Relaxed structures: LaZnSi

One point defect at a time was put into LaZnSi: La vacancy (site 2 of 2); Si interstitial; C interstitial. The perfect cell has 36 atoms. Its lattice was held, and the atoms relaxed.

A neutral La vacancy (site 2 of 2) in LaZnSi (P63/mmc), 36-atom cell, relaxed in r2SCAN:
{"group": "P-62m", "cell": {"a": 7.289, "c": 17.672}, "sites": [["La", "1b", 0, 0, 0.5], ["La", "2c", "1/3", "2/3", 0], ["La", "2d", "1/3", "2/3", 0.5], ["La", "2e", 0, 0, 0.2474], ["La", "4h", "1/3", "2/3", 0.2488], ["Si", "6i", 0, 0.3329, 0.3719], ["Si", "6i", 0, 0.6599, 0.1262], ["Zn", "6i", 0, 0.3269, 0.1262], ["Zn", "6i", 0, 0.6668, 0.3785]]}

A neutral La vacancy (site 2 of 2) in LaZnSi (P63/mmc), 36-atom cell, relaxed in PBEsol:
{"group": "P-62m", "cell": {"a": 7.233, "c": 17.286}, "sites": [["La", "1a", 0, 0, 0], ["La", "2c", "1/3", "2/3", 0], ["La", "2d", "1/3", "2/3", 0.5], ["La", "2e", 0, 0, 0.2531], ["La", "4h", "1/3", "2/3", 0.2516], ["Si", "6i", 0, 0.3406, 0.3739], ["Si", "6i", 0, 0.6668, 0.1274], ["Zn", "6i", 0, 0.3331, 0.1227], ["Zn", "6i", 0, 0.674, 0.3748]]}

A neutral Si interstitial in LaZnSi (P63/mmc), 36-atom cell, relaxed in r2SCAN:
{"group": "P31m", "cell": {"a": 7.289, "c": 17.672}, "sites": [["La", "3c", 0, 0.3313, 0.7517], ["La", "3c", 0, 0.3345, 0.9984], ["La", "3c", 0, 0.3619, 0.5052], ["La", "3c", 0, 0.3635, 0.2455], ["Si", "1a", 0, 0, 0.1215], ["Si", "1a", 0, 0, 0.3083], ["Si", "1a", 0, 0, 0.4418], ["Si", "2b", "1/3", "2/3", 0.1197], ["Si", "2b", "1/3", "2/3", 0.3759], ["Si", "3c", 0, 0.6671, 0.8768], ["Si", "3c", 0, 0.6674, 0.6307], ["Zn", "1a", 0, 0, 0.6221], ["Zn", "1a", 0, 0, 0.8741], ["Zn", "2b", "1/3", "2/3", 0.6336], ["Zn", "2b", "1/3", "2/3", 0.8714], ["Zn", "3c", 0, 0.6707, 0.119], ["Zn", "3c", 0, 0.6918, 0.3752]]}

A neutral Si interstitial in LaZnSi (P63/mmc), 36-atom cell, relaxed in PBEsol:
{"group": "P31m", "cell": {"a": 7.233, "c": 17.286}, "sites": [["La", "3c", 0, 0.632, 0.7536], ["La", "3c", 0, 0.6355, 0.4957], ["La", "3c", 0, 0.6645, 0.001], ["La", "3c", 0, 0.6711, 0.2486], ["Si", "1a", 0, 0, 0.5559], ["Si", "1a", 0, 0, 0.6967], ["Si", "1a", 0, 0, 0.8721], ["Si", "2b", "1/3", "2/3", 0.6243], ["Si", "2b", "1/3", "2/3", 0.8805], ["Si", "3c", 0, 0.3324, 0.3687], ["Si", "3c", 0, 0.3331, 0.1238], ["Zn", "1a", 0, 0, 0.1232], ["Zn", "1a", 0, 0, 0.3846], ["Zn", "2b", "1/3", "2/3", 0.1274], ["Zn", "2b", "1/3", "2/3", 0.3668], ["Zn", "3c", 0, 0.3055, 0.6249], ["Zn", "3c", 0, 0.3288, 0.8812]]}

A neutral C interstitial in LaZnSi (P63/mmc), 36-atom cell, relaxed in r2SCAN:
{"group": "P31m", "cell": {"a": 7.289, "c": 17.672}, "sites": [["C", "1a", 0, 0, 0.4821], ["La", "3c", 0, 0.3283, 0.7468], ["La", "3c", 0, 0.3312, 0.4967], ["La", "3c", 0, 0.3319, 0.247], ["La", "3c", 0, 0.3325, 0.998], ["Si", "1a", 0, 0, 0.1197], ["Si", "1a", 0, 0, 0.3745], ["Si", "2b", "1/3", "2/3", 0.118], ["Si", "2b", "1/3", "2/3", 0.3765], ["Si", "3c", 0, 0.661, 0.6276], ["Si", "3c", 0, 0.6667, 0.8752], ["Zn", "1a", 0, 0, 0.6114], ["Zn", "1a", 0, 0, 0.8731], ["Zn", "2b", "1/3", "2/3", 0.6284], ["Zn", "2b", "1/3", "2/3", 0.8685], ["Zn", "3c", 0, 0.6631, 0.3577], ["Zn", "3c", 0, 0.6654, 0.1287]]}

A neutral C interstitial in LaZnSi (P63/mmc), 36-atom cell, relaxed in PBEsol:
{"group": "P31m", "cell": {"a": 7.233, "c": 17.286}, "sites": [["C", "1a", 0, 0, 0.5167], ["La", "3c", 0, 0.6666, 0.5032], ["La", "3c", 0, 0.6667, 0.0022], ["La", "3c", 0, 0.6671, 0.753], ["La", "3c", 0, 0.6728, 0.2534], ["Si", "1a", 0, 0, 0.6266], ["Si", "1a", 0, 0, 0.8795], ["Si", "2b", "1/3", "2/3", 0.6244], ["Si", "2b", "1/3", "2/3", 0.8806], ["Si", "3c", 0, 0.3336, 0.1258], ["Si", "3c", 0, 0.3385, 0.3721], ["Zn", "1a", 0, 0, 0.1256], ["Zn", "1a", 0, 0, 0.3892], ["Zn", "2b", "1/3", "2/3", 0.1306], ["Zn", "2b", "1/3", "2/3", 0.3732], ["Zn", "3c", 0, 0.334, 0.873], ["Zn", "3c", 0, 0.3361, 0.64]]}
